Relaxed structures: HfWNbC3

The amount of N in HfWNbC3 was varied, by putting it in place of one C atom (next to 3 Hf and 3 W) in cells of 54, 24 and 12 atoms. In each cell the atoms and the lattice relaxed.

HfWNbC3 (P3m1), relaxed in SCAN (VASP):
{"group": "P3m1", "cell": {"a": 3.165, "c": 7.713}, "sites": [["C", "1a", 0, 0, 0.9918], ["C", "1b", "1/3", "2/3", 0.6788], ["C", "1c", "2/3", "1/3", 0.3289], ["Hf", "1a", 0, 0, 0.5031], ["Nb", "1b", "1/3", "2/3", 0.1581], ["W", "1c", "2/3", "1/3", 0.8393]]}

N substituting for C (next to 3 Hf and 3 W) in HfWNbC3 (P3m1), 3.7% N, relaxed in r2SCAN (VASP):
{"group": "R3m", "cell": {"a": 9.534, "c": 23.216}, "sites": [["C", "3a", 0, 0, 0.4488], ["C", "3a", 0, 0, 0.7826], ["C", "9b", 0.1093, 0.2186, 0.218], ["C", "9b", 0.11, 0.2199, 0.8872], ["C", "9b", 0.1106, 0.2211, 0.5532], ["C", "9b", 0.2215, 0.1108, 0.9986], ["C", "9b", 0.2217, 0.4435, 0.9985], ["C", "9b", 0.2222, 0.4443, 0.3316], ["C", "18c", 0.0002, 0.3338, 0.448], ["Hf", "9b", 0.1107, 0.2214, 0.3897], ["Hf", "9b", 0.1108, 0.2216, 0.723], ["Hf", "9b", 0.1111, 0.2221, 0.0564], ["N", "3a", 0, 0, 0.1118], ["Nb", "3a", 0, 0, 0.273], ["Nb", "3a", 0, 0, 0.608], ["Nb", "3a", 0, 0, 0.9403], ["Nb", "18c", 0.0027, 0.3335, 0.2756], ["W", "9b", 0.2134, 0.4268, 0.8379], ["W", "9b", 0.2198, 0.4397, 0.5015], ["W", "9b", 0.2211, 0.4422, 0.1689]]}

N substituting for C (next to 3 Hf and 3 W) in HfWNbC3 (P3m1), 3.7% N, relaxed in PBEsol (VASP):
{"group": "R3m", "cell": {"a": 9.467, "c": 23.102}, "sites": [["C", "3a", 0, 0, 0.4493], ["C", "3a", 0, 0, 0.7828], ["C", "9b", 0.1097, 0.2194, 0.2188], ["C", "9b", 0.1102, 0.2204, 0.8871], ["C", "9b", 0.1105, 0.221, 0.5532], ["C", "9b", 0.2215, 0.1108, 0.9983], ["C", "9b", 0.2218, 0.4437, 0.9982], ["C", "9b", 0.2222, 0.1111, 0.6646], ["C", "18c", 0, 0.3332, 0.7814], ["Hf", "9b", 0.1108, 0.5554, 0.723], ["Hf", "9b", 0.1109, 0.2218, 0.3896], ["Hf", "9b", 0.1109, 0.2219, 0.723], ["N", "3a", 0, 0, 0.1142], ["Nb", "3a", 0, 0, 0.2741], ["Nb", "3a", 0, 0, 0.6084], ["Nb", "3a", 0, 0, 0.9412], ["Nb", "18c", 0.0015, 0.3334, 0.2756], ["W", "9b", 0.2151, 0.4302, 0.8368], ["W", "9b", 0.2202, 0.4404, 0.5015], ["W", "9b", 0.2206, 0.4412, 0.1685]]}

N substituting for C (next to 3 Hf and 3 W) in HfWNbC3 (P3m1), 8.33% N, relaxed in r2SCAN (VASP):
{"group": "P3m1", "cell": {"a": 6.339, "c": 7.778}, "sites": [["C", "1b", "1/3", "2/3", 0.0078], ["C", "1c", "2/3", "1/3", 0.3275], ["C", "3d", 0.1652, 0.3304, 0.3288], ["C", "3d", 0.3323, 0.1661, 0.9889], ["C", "3d", 0.5004, 0.0007, 0.6738], ["Hf", "1b", "1/3", "2/3", 0.4983], ["Hf", "3d", 0.3329, 0.1665, 0.5039], ["N", "1a", 0, 0, 0.68], ["Nb", "1a", 0, 0, 0.1511], ["Nb", "3d", 0.0019, 0.5009, 0.1639], ["W", "1c", "2/3", "1/3", 0.8464], ["W", "3d", 0.1839, 0.3679, 0.837]]}

N substituting for C (next to 3 Hf and 3 W) in HfWNbC3 (P3m1), 8.33% N, relaxed in PBEsol (VASP):
{"group": "P3m1", "cell": {"a": 6.296, "c": 7.73}, "sites": [["C", "1b", "1/3", "2/3", 0.0061], ["C", "1c", "2/3", "1/3", 0.3266], ["C", "3d", 0.1652, 0.3305, 0.3281], ["C", "3d", 0.3322, 0.1661, 0.9895], ["C", "3d", 0.5007, 0.0014, 0.6745], ["Hf", "1b", "1/3", "2/3", 0.4996], ["Hf", "3d", 0.3331, 0.1666, 0.5033], ["N", "1a", 0, 0, 0.6844], ["Nb", "1a", 0, 0, 0.1535], ["Nb", "3d", 0.0021, 0.501, 0.1632], ["W", "1c", "2/3", "1/3", 0.8416], ["W", "3d", 0.1815, 0.3631, 0.8375]]}

N substituting for C (next to 3 Hf and 3 W) in HfWNbC3 (P3m1), 16.7% N, relaxed in r2SCAN (VASP):
12
Lattice="3.1724 0 0 -1.5862 2.7474 0 0 0 15.4833" pbc="T T T"
Nb 0 1.832 1.263
C 1.586 0.916 2.572
Hf 0 0 3.864
N 0 1.832 5.175
W 1.586 0.916 6.617
C 0 0 7.655
Nb 0 1.832 8.943
C 1.586 0.916 10.268
Hf 0 0 11.642
C 0 1.832 12.989
W 1.586 0.916 14.222
C 0 0 15.431

N substituting for C (next to 3 Hf and 3 W) in HfWNbC3 (P3m1), 16.7% N, relaxed in PBEsol (VASP):
12
Lattice="3.1512 0 0 -1.5756 2.729 0 0 0 15.385" pbc="T T T"
Nb 0 1.819 1.256
C 1.576 0.91 2.549
Hf 0 0 3.844
N 0 1.819 5.163
W 1.576 0.91 6.539
C 0 0 7.614
Nb 0 1.819 8.888
C 1.576 0.91 10.195
Hf 0 0 11.568
C 0 1.819 12.913
W 1.576 0.91 14.134
C 0 0 15.339

N substituting for C (next to 3 Hf and 3 W) in HfWNbC3 (P3m1), 16.7% N, relaxed in SCAN (VASP):
12
Lattice="3.1614 0 0 -1.5807 2.7379 0 0 0 15.4291" pbc="T T T"
Nb 0 1.825 1.256
C 1.581 0.913 2.562
Hf 0 0 3.847
N 0 1.825 5.16
W 1.581 0.913 6.599
C 0 0 7.628
Nb 0 1.825 8.913
C 1.581 0.913 10.238
Hf 0 0 11.605
C 0 1.825 12.945
W 1.581 0.913 14.166
C 0 0 15.369
